Relaxed structures: In2Al2AsSb3

In In2Al2AsSb3, one As atom in 4 (site 1 of 2) was replaced by P, Ge or Te. All runs used one cell of 32 atoms, in which the atoms and the lattice relaxed.

In2Al2AsSb3 (Pm), relaxed in r2SCAN+D3(BJ):
{"group": "Pm", "cell": {"a": 8.836, "b": 4.394, "c": 12.346, "beta": 90.01}, "sites": [["Al", "1a", 0.001, 0, 0.4981], ["Al", "1a", 0.0135, 0, 0.9938], ["Al", "1a", 0.4879, 0, 0.0053], ["Al", "1a", 0.4988, 0, 0.5015], ["As", "1a", 0.2543, 0, 0.8896], ["As", "1b", 0.495, 0.5, 0.1089], ["In", "1b", 0.2521, 0.5, 0.7658], ["In", "1b", 0.2613, 0.5, 0.2423], ["In", "1b", 0.737, 0.5, 0.2375], ["In", "1b", 0.749, 0.5, 0.7533], ["Sb", "1a", 0.253, 0, 0.3799], ["Sb", "1a", 0.7465, 0, 0.3785], ["Sb", "1a", 0.7471, 0, 0.8904], ["Sb", "1b", 0.0032, 0.5, 0.1126], ["Sb", "1b", 0.0043, 0.5, 0.6211], ["Sb", "1b", 0.4961, 0.5, 0.6214]]}

P substituting for As (site 1 of 2) in In2Al2AsSb3 (Pm), 1 in 4, relaxed in r2SCAN:
32
Lattice="0 8.8158 0 -8.8575 0 0.0012 -0.0017 -4.4079 12.3842" pbc="T T T"
Al -4.584 4.408 0.027
Al -4.541 0 0.066
As -4.483 2.214 1.338
As -4.483 6.602 1.338
Sb -8.823 2.217 1.381
Sb -8.823 6.599 1.381
In -2.33 2.224 2.93
In -2.33 6.592 2.93
In -6.546 2.204 3.001
In -6.546 6.612 3.001
Sb -6.618 0 4.704
Sb -2.246 0 4.662
Sb -6.618 4.408 4.707
Sb -2.247 4.408 4.71
Al -8.855 0 6.165
Al -4.435 0 6.203
Al -8.839 4.408 6.19
Al -4.453 4.408 6.231
Sb -8.813 -2.194 7.706
Sb -4.47 -2.193 7.708
Sb -8.813 2.194 7.706
Sb -4.47 2.193 7.708
In -2.224 -2.198 9.333
In -2.224 2.198 9.333
In -6.624 -2.158 9.518
In -6.624 2.158 9.518
P -6.605 0 11.022
Sb -2.235 0 11.036
As -6.61 4.408 11.014
Sb -2.243 4.408 11.025
Al -8.682 0 12.271
Al -8.741 4.408 12.311

P substituting for As (site 1 of 2) in In2Al2AsSb3 (Pm), 1 in 4, relaxed in PBE:
32
Lattice="0 8.8987 0 -8.957 0 -0.0012 0.0016 -4.4493 12.5032" pbc="T T T"
Al -4.642 4.449 0.021
Al -4.593 0 0.064
As -4.533 2.236 1.347
As -4.533 6.663 1.347
Sb -8.921 2.239 1.389
Sb -8.921 6.66 1.389
In -6.62 2.224 3.026
In -2.355 2.247 2.957
In -6.62 6.675 3.026
In -2.355 6.651 2.957
Sb -2.268 0 4.71
Sb -6.693 0 4.755
Sb -6.693 4.449 4.758
Sb -2.27 4.449 4.764
Al 0.002 0 6.223
Al -8.937 4.449 6.249
Al -4.481 0 6.258
Al -4.502 4.449 6.288
Sb -8.912 -2.213 7.775
Sb -4.517 -2.213 7.778
Sb -8.912 2.213 7.775
Sb -4.517 2.213 7.778
In -2.247 -2.217 9.42
In -2.247 2.217 9.42
In -6.697 -2.175 9.607
In -6.697 2.175 9.607
P -6.676 0 11.128
Sb -2.253 0 11.15
As -6.682 4.449 11.121
Sb -2.263 4.449 11.136
Al -8.768 0 12.383
Al -8.836 4.449 12.426

P substituting for As (site 1 of 2) in In2Al2AsSb3 (Pm), 1 in 4, relaxed in r2SCAN+D3(BJ):
32
Lattice="0 8.7725 0 -8.8155 0 0.0014 -0.002 -4.3862 12.316" pbc="T T T"
Al -4.563 4.386 0.027
Al -4.52 0 0.066
As -4.462 2.204 1.326
As -4.462 6.569 1.326
Sb -8.781 2.206 1.374
Sb -8.781 6.566 1.374
In -2.321 2.214 2.911
In -2.321 6.558 2.911
In -6.513 2.193 2.984
In -6.513 6.579 2.984
Sb -2.235 0 4.634
Sb -6.587 0 4.679
Sb -6.587 4.386 4.682
Sb -2.237 4.386 4.685
Al -8.814 0 6.129
Al -4.412 0 6.17
Al -8.798 4.386 6.156
Al -4.431 4.386 6.199
Sb -8.771 -2.183 7.664
Sb -4.45 -2.182 7.667
Sb -8.771 2.183 7.664
Sb -4.45 2.182 7.667
In -2.213 -2.187 9.282
In -2.213 2.187 9.282
In -6.593 -2.147 9.467
In -6.593 2.147 9.467
P -6.573 0 10.961
Sb -2.225 0 10.979
As -6.578 4.386 10.953
Sb -2.233 4.386 10.968
Al -8.641 0 12.203
Al -8.699 4.386 12.243

Ge substituting for As (site 1 of 2) in In2Al2AsSb3 (Pm), 1 in 4, relaxed in r2SCAN:
32
Lattice="0 8.8128 0 -8.8289 0 0.0048 -0.0068 -4.4064 12.523" pbc="T T T"
Al -4.535 0 0.064
Al -4.539 4.406 0.076
Sb -8.821 2.196 1.414
As -4.443 2.191 1.375
Sb -8.821 6.617 1.414
As -4.443 6.621 1.375
In -6.525 2.195 3.02
In -2.324 2.173 2.992
In -6.525 6.618 3.02
In -2.324 6.64 2.992
Sb -6.596 4.406 4.735
Sb -2.237 4.406 4.712
Sb -6.599 0 4.758
Sb -2.241 0 4.779
Al -8.828 4.406 6.221
Al -8.818 0 6.267
Al -4.434 0 6.31
Al -4.417 4.406 6.262
Sb -8.77 -2.222 7.775
Sb -4.478 -2.222 7.774
Sb -8.77 2.222 7.775
Sb -4.478 2.222 7.774
In -2.219 -2.199 9.415
In -2.219 2.199 9.415
In -6.607 -2.137 9.658
In -6.607 2.137 9.658
Sb -2.248 0 11.143
As -6.582 4.406 11.109
Sb -2.236 4.406 11.137
Ge -6.591 0 11.174
Al -8.718 0 12.443
Al -8.693 4.406 12.429

Ge substituting for As (site 1 of 2) in In2Al2AsSb3 (Pm), 1 in 4, relaxed in PBE:
32
Lattice="0 8.8941 0 -8.9269 0 0.0041 -0.0059 -4.447 12.6423" pbc="T T T"
Al -4.582 0 0.063
Al -4.584 4.447 0.076
Sb -8.92 2.216 1.422
As -4.49 2.213 1.386
Sb -8.92 6.678 1.422
As -4.49 6.681 1.386
In -6.599 2.215 3.046
In -2.348 2.192 3.024
In -6.599 6.679 3.046
In -2.348 6.702 3.024
Sb -6.674 0 4.81
Sb -2.264 0 4.833
Sb -6.673 4.447 4.787
Sb -2.261 4.447 4.764
Al -8.915 0 6.328
Al -8.928 4.447 6.281
Al -4.467 4.447 6.317
Al -4.484 0 6.366
Sb -8.865 -2.242 7.845
Sb -4.527 -2.243 7.841
Sb -8.865 2.242 7.845
Sb -4.527 2.243 7.841
In -2.243 -2.221 9.5
In -2.243 2.221 9.5
In -6.676 -2.155 9.746
In -6.676 2.155 9.746
As -6.654 4.447 11.218
Sb -2.257 4.447 11.248
Ge -6.667 0 11.292
Sb -2.273 0 11.251
Al -8.789 4.447 12.548
Al -8.822 0 12.56

Ge substituting for As (site 1 of 2) in In2Al2AsSb3 (Pm), 1 in 4, relaxed in r2SCAN+D3(BJ):
32
Lattice="0 8.7684 0 -8.7887 0 0.0046 -0.0066 -4.3842 12.4528" pbc="T T T"
Al -4.513 0 0.063
Al -4.518 4.384 0.077
Sb -8.782 2.184 1.406
As -4.422 2.18 1.364
Sb -8.782 6.584 1.406
As -4.422 6.588 1.364
In -6.494 2.184 3
In -2.315 2.16 2.975
In -6.494 6.585 3
In -2.315 6.608 2.975
Sb -6.57 0 4.732
Sb -6.568 4.384 4.708
Sb -2.228 4.384 4.684
Sb -2.231 0 4.755
Al -8.777 0 6.234
Al -8.79 4.384 6.185
Al -4.397 4.384 6.226
Al -4.415 0 6.276
Sb -8.727 -2.211 7.733
Sb -4.459 -2.211 7.731
Sb -8.727 2.211 7.733
Sb -4.459 2.211 7.731
In -2.208 -2.188 9.361
In -2.208 2.188 9.361
In -6.576 -2.126 9.605
In -6.576 2.126 9.605
As -6.55 4.384 11.046
Ge -6.56 0 11.113
Sb -2.239 0 11.083
Sb -2.226 4.384 11.076
Al -8.678 0 12.371
Al -8.653 4.384 12.357

Te substituting for As (site 1 of 2) in In2Al2AsSb3 (Pm), 1 in 4, relaxed in r2SCAN:
32
Lattice="0 8.9113 0 -8.9534 0 -0.0148 0.0209 -4.4556 12.5034" pbc="T T T"
Al -0.037 4.456 0.043
Al -4.564 0 0.099
Al -4.418 4.456 0.232
Sb -8.922 2.201 1.428
As -4.499 2.209 1.386
Sb -8.922 6.71 1.428
As -4.499 6.702 1.386
In -6.596 2.237 3.025
In -2.351 2.207 2.999
In -6.596 6.675 3.025
In -2.351 6.704 2.999
Sb -6.675 0 4.727
Sb -6.676 4.456 4.741
Sb -2.256 4.456 4.707
Sb -2.261 0 4.762
Al -8.929 0 6.189
Al -4.456 4.456 6.23
Al -0.004 4.456 6.186
Al -4.489 0 6.255
Sb -4.471 -2.236 7.733
Sb 0.004 -2.235 7.709
Sb -4.471 2.236 7.733
Sb 0.004 2.235 7.709
In -6.711 -2.428 9.424
In -2.235 -2.251 9.413
In -2.235 2.251 9.413
In -6.711 2.428 9.424
Te -6.641 0 11.101
Sb -2.257 0 11.091
Sb -2.243 4.456 11.133
As -6.648 4.456 11.169
Al -8.825 4.456 12.415

Te substituting for As (site 1 of 2) in In2Al2AsSb3 (Pm), 1 in 4, relaxed in PBE:
32
Lattice="0 8.9921 0 -9.0581 0 -0.0131 0.0184 -4.4961 12.6269" pbc="T T T"
Al -0.04 4.496 0.046
Al -4.616 0 0.093
Al -4.473 4.496 0.226
Sb -9.026 2.22 1.442
As -4.552 2.23 1.402
Sb -9.026 6.773 1.442
As -4.552 6.762 1.402
In -2.376 2.228 3.03
In -2.376 6.764 3.03
In -6.675 2.259 3.06
In -6.675 6.733 3.06
Sb -6.757 0 4.782
Sb -2.286 0 4.815
Sb -6.758 4.496 4.801
Sb -2.282 4.496 4.762
Al -9.033 0 6.253
Al -4.543 0 6.311
Al -4.51 4.496 6.291
Al -0.005 4.496 6.251
Sb -4.52 -2.255 7.804
Sb 0.001 -2.254 7.783
Sb -4.52 2.255 7.804
Sb 0.001 2.254 7.783
In -6.789 -2.445 9.509
In -2.262 -2.273 9.507
In -2.262 2.273 9.507
In -6.789 2.445 9.509
Te -6.728 0 11.218
Sb -2.285 0 11.207
As -6.732 4.496 11.278
Sb -2.27 4.496 11.25
Al -8.933 4.496 12.537

Te substituting for As (site 1 of 2) in In2Al2AsSb3 (Pm), 1 in 4, relaxed in r2SCAN+D3(BJ):
32
Lattice="0 8.869 0 -8.9079 0 -0.015 0.0212 -4.4345 12.4274" pbc="T T T"
Al -0.036 4.434 0.041
Al -4.542 0 0.101
Al -4.394 4.434 0.233
Sb -8.877 2.191 1.419
As -4.478 2.198 1.373
Sb -8.877 6.678 1.419
As -4.478 6.671 1.373
In -6.561 2.226 3.005
In -2.341 2.196 2.979
In -6.561 6.643 3.005
In -2.341 6.673 2.979
Sb -6.641 0 4.696
Sb -2.249 0 4.733
Sb -6.64 4.434 4.711
Sb -2.244 4.434 4.677
Al -0.003 4.434 6.146
Al -8.883 0 6.151
Al -4.466 0 6.218
Al -4.431 4.434 6.193
Sb -4.45 -2.226 7.687
Sb 0.005 -2.224 7.662
Sb -4.45 2.226 7.687
Sb 0.005 2.224 7.662
In -6.678 -2.417 9.37
In -2.223 -2.241 9.356
In -2.223 2.241 9.356
In -6.678 2.417 9.37
Te -6.603 0 11.033
Sb -2.246 0 11.024
As -6.612 4.434 11.106
Sb -2.233 4.434 11.069
Al -8.78 4.434 12.34
